Relaxed structures: Hg2ZnTe3

In Hg2ZnTe3, every Te atom was replaced by S or Se. Each began in the structure of Hg2ZnTe3, and the atoms and the lattice relaxed within its symmetry.

Hg2ZnS3 (P-3m1), unstable to distortion according to a learned potential, relaxed in PBEsol (GPAW):
{"group": "P-3m1", "cell": {"a": 3.747, "c": 9.298}, "sites": [["Hg", "2d", "1/3", "2/3", 0.1749], ["S", "1a", 0, 0, 0], ["S", "2d", "1/3", "2/3", 0.6441], ["Zn", "1b", 0, 0, 0.5]]}

Hg2ZnS3 (P-3m1), unstable to distortion according to a learned potential, relaxed in LDA (CP2K):
{"group": "P-3m1", "cell": {"a": 3.71, "c": 9.241}, "sites": [["Hg", "2d", "1/3", "2/3", 0.1747], ["S", "1a", 0, 0, 0], ["S", "2d", "1/3", "2/3", 0.644], ["Zn", "1b", 0, 0, 0.5]]}

Hg2ZnSe3 (P-3m1), unstable to distortion according to a learned potential, relaxed in PBEsol (GPAW):
{"group": "P-3m1", "cell": {"a": 3.904, "c": 9.71}, "sites": [["Hg", "2d", "1/3", "2/3", 0.174], ["Se", "1a", 0, 0, 0], ["Se", "2d", "1/3", "2/3", 0.6455], ["Zn", "1b", 0, 0, 0.5]]}

Hg2ZnSe3 (P-3m1), unstable to distortion according to a learned potential, relaxed in LDA (CP2K):
{"group": "P-3m1", "cell": {"a": 3.872, "c": 9.621}, "sites": [["Hg", "2d", "1/3", "2/3", 0.1736], ["Se", "1a", 0, 0, 0], ["Se", "2d", "1/3", "2/3", 0.6462], ["Zn", "1b", 0, 0, 0.5]]}
